Relaxed structures: Nb3Si2

Hydrostatic pressure was applied to Nb3Si2. The atoms and the lattice relaxed at each pressure.

Nb3Si2 (P4/mbm), at 5 GPa, relaxed in r2SCAN (VASP):
{"group": "P4/mbm", "cell": {"a": 6.679, "c": 3.47}, "sites": [["Nb", "2a", 0, 0, 0], ["Nb", "4h", 0.1721, 0.6721, 0.5], ["Si", "4g", 0.127, 0.373, 0]]}

Nb3Si2 (P4/mbm), at 5 GPa, relaxed in PBEsol (GPAW):
{"group": "P4/mbm", "cell": {"a": 6.654, "c": 3.441}, "sites": [["Nb", "2a", 0, 0, 0], ["Nb", "4h", 0.1715, 0.6715, 0.5], ["Si", "4g", 0.1277, 0.3723, 0]]}

Nb3Si2 (P4/mbm), at 10 GPa, relaxed in r2SCAN (VASP):
{"group": "P4/mbm", "cell": {"a": 6.637, "c": 3.44}, "sites": [["Nb", "2a", 0, 0, 0], ["Nb", "4h", 0.1722, 0.6722, 0.5], ["Si", "4g", 0.1268, 0.3732, 0]]}

Nb3Si2 (P4/mbm), at 10 GPa, relaxed in PBEsol (GPAW):
{"group": "P4/mbm", "cell": {"a": 6.612, "c": 3.411}, "sites": [["Nb", "2a", 0, 0, 0], ["Nb", "4h", 0.1717, 0.6717, 0.5], ["Si", "4g", 0.1274, 0.3726, 0]]}

Nb3Si2 (P4/mbm), at 15 GPa, relaxed in r2SCAN (VASP):
{"group": "P4/mbm", "cell": {"a": 6.598, "c": 3.413}, "sites": [["Nb", "2a", 0, 0, 0], ["Nb", "4h", 0.1723, 0.6723, 0.5], ["Si", "4g", 0.1266, 0.3734, 0]]}

Nb3Si2 (P4/mbm), at 15 GPa, relaxed in PBEsol (GPAW):
{"group": "P4/mbm", "cell": {"a": 6.574, "c": 3.384}, "sites": [["Nb", "2a", 0, 0, 0], ["Nb", "4h", 0.1718, 0.6718, 0.5], ["Si", "4g", 0.1273, 0.3727, 0]]}
